Relaxed structures: MgPb3S4

In MgPb3S4, a fraction x of the Mg atoms was replaced by Zn. Every composition used one cell of 16 atoms with 2 of these sites, and the atoms and the lattice relaxed.

MgPb3S4 (C2/m), relaxed in PBEsol (VASP):
{"group": "C2/m", "cell": {"a": 13.435, "b": 4.041, "c": 7.107, "beta": 100.84}, "sites": [["Mg", "2a", 0, 0, 0], ["Pb", "2d", 0, 0.5, 0.5], ["Pb", "4i", 0.2498, 0, 0.7569], ["S", "4i", 0.1107, 0.5, 0.8946], ["S", "4i", 0.1184, 0, 0.344]]}

ZnPb3S4 (P-1), relaxed in PBEsol (VASP):
{"group": "P-1", "cell": {"a": 4.07, "b": 6.958, "c": 7.015, "alpha": 100.89, "beta": 90.02, "gamma": 106.98}, "sites": [["Pb", "1f", 0.5, 0, 0.5], ["Pb", "2i", 0.2484, 0.497, 0.7574], ["S", "2i", 0.1081, 0.2165, 0.3185], ["S", "2i", 0.3846, 0.7696, 0.1042], ["Zn", "1a", 0, 0, 0]]}
